Relaxed structures: Y2Sc3N5

In Y2Sc3N5, every Y atom was replaced by Al, In, La or Lu. Each began in the structure of Y2Sc3N5, and the atoms and the lattice relaxed within its symmetry.

Lu2Sc3N5 (Immm), relaxed in PBEsol (VASP):
{"group": "Immm", "cell": {"a": 3.225, "b": 4.578, "c": 16.139}, "sites": [["Lu", "4i", 0, 0, 0.3018], ["N", "2b", 0, 0.5, 0.5], ["N", "4j", 0, 0.5, 0.0967], ["N", "4j", 0, 0.5, 0.3034], ["Sc", "2c", 0, 0, 0.5], ["Sc", "4i", 0, 0, 0.0973]]}

In2Sc3N5 (Immm), held on the lattice of Y2Sc3N5, relaxed in PBEsol (VASP):
{"group": "Immm", "cell": {"a": 3.264, "b": 4.656, "c": 16.387}, "sites": [["In", "4i", 0, 0, 0.3018], ["N", "2b", 0, 0.5, 0.5], ["N", "4j", 0, 0.5, 0.0946], ["N", "4j", 0, 0.5, 0.3032], ["Sc", "2c", 0, 0, 0.5], ["Sc", "4i", 0, 0, 0.0987]]}
